Relaxed structures: AgInSe2

Superlattices of AgInSe2 and AgInS2 were built with (11-20) interfaces. Each has n planes of Se and then n of S, and n was varied. Indices refer to the conventional cell of the ordered crystal (R3m). Each stands free: its atoms and lattice relaxed, so the two kinds of layer share one in-plane lattice. The two pure crystals are given unstrained, in the same structure.

AgInSe2 (R3m), relaxed in r2SCAN (VASP):
{"group": "R3m", "cell": {"a": 4.336, "c": 20.861}, "sites": [["Ag", "3a", 0, 0, 0.9998], ["In", "3a", 0, 0, 0.4809], ["Se", "3a", 0, 0, 0.3602], ["Se", "3a", 0, 0, 0.8657]]}

AgInSeS (Pm), 1 + 1 superlattice, relaxed in PBEsol (VASP):
{"group": "Pm", "cell": {"a": 7.151, "b": 4.201, "c": 7.28, "beta": 110.07}, "sites": [["Ag", "1a", 0.9764, 0, 0.006], ["Ag", "1b", 0.02, 0.5, 0.4923], ["In", "1a", 0.4471, 0, 0.4869], ["In", "1b", 0.4403, 0.5, 0.9764], ["S", "1a", 0.0891, 0, 0.3618], ["S", "1a", 0.5894, 0, 0.8653], ["Se", "1b", 0.0657, 0.5, 0.8549], ["Se", "1b", 0.6115, 0.5, 0.3695]]}

AgInSeS (Pc), 2 + 2 superlattice, relaxed in PBEsol (VASP):
{"group": "Pc", "cell": {"a": 7.152, "b": 8.389, "c": 7.285, "beta": 110.1}, "sites": [["Ag", "2a", 0.0166, 0.1378, 0.9932], ["Ag", "2a", 0.9794, 0.3837, 0.5053], ["In", "2a", 0.443, 0.3795, 0.9855], ["In", "2a", 0.4441, 0.13, 0.477], ["S", "2a", 0.0852, 0.3852, 0.8603], ["S", "2a", 0.5933, 0.3784, 0.3648], ["Se", "2a", 0.0697, 0.13, 0.3572], ["Se", "2a", 0.6084, 0.1283, 0.87]]}

AgInS2 (R3m), relaxed in r2SCAN (VASP):
{"group": "R3m", "cell": {"a": 4.146, "c": 20.015}, "sites": [["Ag", "3a", 0, 0, 0.9988], ["In", "3a", 0, 0, 0.4813], ["S", "3a", 0, 0, 0.362], ["S", "3a", 0, 0, 0.8644]]}
